Relaxed structures: CdZn2Te3

One point defect at a time was put into CdZn2Te3: Cd-on-Zn antisite (site 1 of 2); Cd vacancy; Zn-on-Cd antisite. The perfect cell has 24 atoms. Its lattice was held, and the atoms relaxed.

CdZn2Te3 (P3m1), relaxed in r2SCAN:
{"group": "P3m1", "cell": {"a": 4.418, "c": 10.903}, "sites": [["Cd", "1c", "2/3", "1/3", 0.1625], ["Te", "1a", 0, 0, 0.5839], ["Te", "1b", "1/3", "2/3", 0.2653], ["Te", "1c", "2/3", "1/3", 0.9038], ["Zn", "1a", 0, 0, 0.8268], ["Zn", "1b", "1/3", "2/3", 0.5076]]}

CdZn2Te3 (P3m1), relaxed in r2SCAN+D4:
{"group": "P3m1", "cell": {"a": 4.398, "c": 10.86}, "sites": [["Cd", "1b", "1/3", "2/3", 0.8378], ["Te", "1a", 0, 0, 0.4161], ["Te", "1b", "1/3", "2/3", 0.0963], ["Te", "1c", "2/3", "1/3", 0.7345], ["Zn", "1a", 0, 0, 0.1731], ["Zn", "1c", "2/3", "1/3", 0.4922]]}

A neutral Cd-on-Zn antisite (site 1 of 2) in CdZn2Te3 (P3m1), 24-atom cell, relaxed in r2SCAN:
{"group": "P3m1", "cell": {"a": 8.836, "c": 10.903}, "sites": [["Cd", "1a", 0, 0, 0.832], ["Cd", "1b", "1/3", "2/3", 0.4953], ["Cd", "3d", 0.5028, 0.0055, 0.841], ["Te", "1a", 0, 0, 0.0894], ["Te", "1b", "1/3", "2/3", 0.7514], ["Te", "1c", "2/3", "1/3", 0.4176], ["Te", "3d", 0.16, 0.32, 0.4114], ["Te", "3d", 0.3346, 0.1673, 0.7335], ["Te", "3d", 0.5008, 0.0016, 0.0986], ["Zn", "1c", "2/3", "1/3", 0.1761], ["Zn", "3d", 0.1653, 0.3305, 0.1697], ["Zn", "3d", 0.3338, 0.1669, 0.4919]]}

A neutral Cd-on-Zn antisite (site 1 of 2) in CdZn2Te3 (P3m1), 24-atom cell, relaxed in PBE:
{"group": "P3m1", "cell": {"a": 8.932, "c": 11.001}, "sites": [["Cd", "1a", 0, 0, 0.4948], ["Cd", "1c", "2/3", "1/3", 0.8319], ["Cd", "3d", 0.1691, 0.3382, 0.8404], ["Te", "1a", 0, 0, 0.751], ["Te", "1b", "1/3", "2/3", 0.4177], ["Te", "1c", "2/3", "1/3", 0.0894], ["Te", "3d", 0.0013, 0.5007, 0.7344], ["Te", "3d", 0.1674, 0.3348, 0.0981], ["Te", "3d", 0.3465, 0.1732, 0.4117], ["Zn", "1b", "1/3", "2/3", 0.1757], ["Zn", "3d", 0.0004, 0.5002, 0.4923], ["Zn", "3d", 0.3361, 0.168, 0.1695]]}

A neutral Cd-on-Zn antisite (site 1 of 2) in CdZn2Te3 (P3m1), 24-atom cell, relaxed in r2SCAN+D4:
{"group": "P3m1", "cell": {"a": 8.796, "c": 10.86}, "sites": [["Cd", "1a", 0, 0, 0.8322], ["Cd", "1b", "1/3", "2/3", 0.4954], ["Cd", "3d", 0.5029, 0.0058, 0.8413], ["Te", "1a", 0, 0, 0.0894], ["Te", "1b", "1/3", "2/3", 0.7515], ["Te", "1c", "2/3", "1/3", 0.4176], ["Te", "3d", 0.16, 0.32, 0.4114], ["Te", "3d", 0.3346, 0.1673, 0.7332], ["Te", "3d", 0.5008, 0.0016, 0.0988], ["Zn", "1c", "2/3", "1/3", 0.1761], ["Zn", "3d", 0.1653, 0.3305, 0.1696], ["Zn", "3d", 0.3339, 0.1669, 0.4917]]}

A neutral Cd vacancy in CdZn2Te3 (P3m1), 24-atom cell, spin-polarized, relaxed in r2SCAN:
{"group": "P3m1", "cell": {"a": 8.836, "c": 10.903}, "sites": [["Cd", "3d", 0.5062, 0.0124, 0.8309], ["Te", "1a", 0, 0, 0.0822], ["Te", "1b", "1/3", "2/3", 0.7348], ["Te", "1c", "2/3", "1/3", 0.422], ["Te", "3d", 0.1657, 0.3314, 0.4151], ["Te", "3d", 0.2992, 0.1496, 0.7424], ["Te", "3d", 0.5, 0, 0.0943], ["Zn", "1b", "1/3", "2/3", 0.4905], ["Zn", "1c", "2/3", "1/3", 0.1749], ["Zn", "3d", 0.1617, 0.3234, 0.1685], ["Zn", "3d", 0.3322, 0.1661, 0.5016]]}

A neutral Cd vacancy in CdZn2Te3 (P3m1), 24-atom cell, spin-polarized, relaxed in PBE:
{"group": "P3m1", "cell": {"a": 8.932, "c": 11.001}, "sites": [["Cd", "3d", 0.5065, 0.0129, 0.8302], ["Te", "1a", 0, 0, 0.0817], ["Te", "1b", "1/3", "2/3", 0.7355], ["Te", "1c", "2/3", "1/3", 0.4218], ["Te", "3d", 0, 0.5, 0.0938], ["Te", "3d", 0.1657, 0.3314, 0.4154], ["Te", "3d", 0.2982, 0.1491, 0.743], ["Zn", "1b", "1/3", "2/3", 0.4909], ["Zn", "1c", "2/3", "1/3", 0.1742], ["Zn", "3d", 0.1615, 0.323, 0.1685], ["Zn", "3d", 0.3326, 0.1663, 0.5021]]}

A neutral Cd vacancy in CdZn2Te3 (P3m1), 24-atom cell, spin-polarized, relaxed in r2SCAN+D4:
{"group": "P3m1", "cell": {"a": 8.796, "c": 10.86}, "sites": [["Cd", "3d", 0.5065, 0.0131, 0.8308], ["Te", "1a", 0, 0, 0.0797], ["Te", "1b", "1/3", "2/3", 0.7345], ["Te", "1c", "2/3", "1/3", 0.4231], ["Te", "3d", 0.1655, 0.3311, 0.4147], ["Te", "3d", 0.2966, 0.1483, 0.7433], ["Te", "3d", 0.5001, 0.0001, 0.0944], ["Zn", "1b", "1/3", "2/3", 0.4899], ["Zn", "1c", "2/3", "1/3", 0.1757], ["Zn", "3d", 0.1614, 0.3228, 0.1679], ["Zn", "3d", 0.3318, 0.1659, 0.5022]]}

A neutral Zn-on-Cd antisite in CdZn2Te3 (P3m1), 24-atom cell, relaxed in r2SCAN:
{"group": "P3m1", "cell": {"a": 8.836, "c": 10.903}, "sites": [["Cd", "3d", 0.5003, 0.0006, 0.8369], ["Te", "1a", 0, 0, 0.0805], ["Te", "1b", "1/3", "2/3", 0.7324], ["Te", "1c", "2/3", "1/3", 0.4227], ["Te", "3d", 0.1656, 0.3312, 0.4141], ["Te", "3d", 0.3195, 0.1598, 0.741], ["Te", "3d", 0.5005, 0.0009, 0.0967], ["Zn", "1a", 0, 0, 0.8329], ["Zn", "1b", "1/3", "2/3", 0.4887], ["Zn", "1c", "2/3", "1/3", 0.1774], ["Zn", "3d", 0.1647, 0.3295, 0.1696], ["Zn", "3d", 0.3306, 0.1653, 0.4967]]}

A neutral Zn-on-Cd antisite in CdZn2Te3 (P3m1), 24-atom cell, relaxed in PBE:
{"group": "P3m1", "cell": {"a": 8.932, "c": 11.001}, "sites": [["Cd", "3d", 0.5003, 0.0006, 0.8364], ["Te", "1a", 0, 0, 0.081], ["Te", "1b", "1/3", "2/3", 0.7333], ["Te", "1c", "2/3", "1/3", 0.4224], ["Te", "3d", 0.1657, 0.3314, 0.4143], ["Te", "3d", 0.3198, 0.1599, 0.7414], ["Te", "3d", 0.5005, 0.0009, 0.0963], ["Zn", "1a", 0, 0, 0.8331], ["Zn", "1b", "1/3", "2/3", 0.4894], ["Zn", "1c", "2/3", "1/3", 0.1769], ["Zn", "3d", 0.1649, 0.3298, 0.1695], ["Zn", "3d", 0.3307, 0.1653, 0.4968]]}

A neutral Zn-on-Cd antisite in CdZn2Te3 (P3m1), 24-atom cell, relaxed in r2SCAN+D4:
{"group": "P3m1", "cell": {"a": 8.796, "c": 10.86}, "sites": [["Cd", "3d", 0.5003, 0.0006, 0.8372], ["Te", "1a", 0, 0, 0.0804], ["Te", "1b", "1/3", "2/3", 0.7321], ["Te", "1c", "2/3", "1/3", 0.4228], ["Te", "3d", 0.1656, 0.3311, 0.414], ["Te", "3d", 0.3195, 0.1598, 0.7409], ["Te", "3d", 0.5005, 0.0009, 0.0969], ["Zn", "1a", 0, 0, 0.8331], ["Zn", "1b", "1/3", "2/3", 0.4884], ["Zn", "1c", "2/3", "1/3", 0.1776], ["Zn", "3d", 0.1647, 0.3293, 0.1696], ["Zn", "3d", 0.3306, 0.1653, 0.4967]]}
